Relaxed structures: CuGaS2

Films of CuGaS2 with (110) faces were cut to different thicknesses. Each has the bulk's composition, and bare surfaces. The in-plane lattice was held at the bulk's, and all atoms relaxed.

The (110) surface of CuGaS2 (I-42d), 3.8 Å film, relaxed in r2SCAN (VASP):
8
Lattice="6.4626 0.0181 0 -2.1001 6.1119 0 0 0 14.9247" pbc="T T F"
S 2.371 5.079 6.138
S 0.147 2.284 6.606
Ga 6.035 0.186 7.096
Cu 2.313 3.187 7.273
Cu 3.363 0.131 7.652
Ga 4.985 3.242 7.828
S -0.903 5.34 8.319
S 3.421 2.023 8.787

The (110) surface of CuGaS2 (I-42d), 3.8 Å film, relaxed in PBEsol (VASP):
8
Lattice="6.4358 0.0048 0 -2.1039 6.0822 0 0 0 14.9247" pbc="T T F"
S 2.349 5.036 6.154
S 0.164 2.29 6.599
Ga 6.01 0.184 7.113
Cu 2.275 3.145 7.271
Cu 3.327 0.104 7.654
Ga 4.958 3.225 7.811
S -0.887 5.331 8.326
S 3.401 1.995 8.771

The (110) surface of CuGaS2 (I-42d), 5.6 Å film, relaxed in r2SCAN (VASP):
12
Lattice="6.4626 0.0181 0 -2.1001 6.1119 0 0 0 16.802" pbc="T T F"
S 2.24 5.303 6.241
S 0.02 2.271 6.501
Ga 6.137 0.128 7.04
Cu 2.013 3.259 7.047
S 3.356 2.114 8.446
Ga -1.016 3.032 8.401
S -0.817 5.314 8.356
Cu 1.598 5.789 8.401
Cu 6.224 0.113 9.755
Ga 1.971 3.337 9.762
S 0.042 2.302 10.301
S 2.267 5.341 10.561

The (110) surface of CuGaS2 (I-42d), 5.6 Å film, relaxed in PBEsol (VASP):
12
Lattice="6.4358 0.0048 0 -2.1039 6.0822 0 0 0 16.802" pbc="T T F"
S 2.211 5.27 6.257
S 0.026 2.268 6.496
Ga 6.119 0.115 7.061
Cu 1.988 3.242 7.069
S 3.337 2.074 8.422
Ga -1.009 3.011 8.401
S -0.804 5.293 8.38
Cu 1.566 5.763 8.401
Cu 6.19 0.108 9.733
Ga 1.958 3.307 9.741
S 0.031 2.276 10.306
S 2.243 5.315 10.545

The (110) surface of CuGaS2 (I-42d), 7.5 Å film, relaxed in r2SCAN (VASP):
16
Lattice="6.4626 0.0181 0 -2.1001 6.1119 0 0 0 18.6793" pbc="T T F"
S 2.228 5.302 6.194
S 0.017 2.254 6.489
Ga 6.108 0.109 7.027
Cu 1.971 3.267 6.98
Cu 1.401 6.019 8.194
S 3.326 2.239 8.425
Ga -0.989 3.042 8.369
S -0.893 5.336 8.426
S 0.095 2.23 10.255
Ga 2.242 3.051 10.31
S 2.338 5.345 10.253
Cu -1.831 6.01 10.486
Ga 2.877 0.1 11.652
Cu 5.202 3.276 11.7
S 3.248 2.263 12.19
S -1.003 5.293 12.485

The (110) surface of CuGaS2 (I-42d), 7.5 Å film, relaxed in PBEsol (VASP):
16
Lattice="6.4358 0.0048 0 -2.1039 6.0822 0 0 0 18.6793" pbc="T T F"
S 2.196 5.27 6.214
S 0.024 2.25 6.501
Cu 1.945 3.261 7.027
Ga 6.081 0.097 7.064
Cu 1.374 5.975 8.209
S 3.305 2.199 8.412
Ga -0.985 3.02 8.386
S -0.882 5.314 8.454
S 2.336 5.317 10.226
S 0.087 2.196 10.268
Ga 2.233 3.023 10.293
Cu -1.844 5.973 10.47
Ga 2.863 0.095 11.615
Cu 5.163 3.264 11.652
S 3.241 2.252 12.178
S -1.022 5.268 12.466
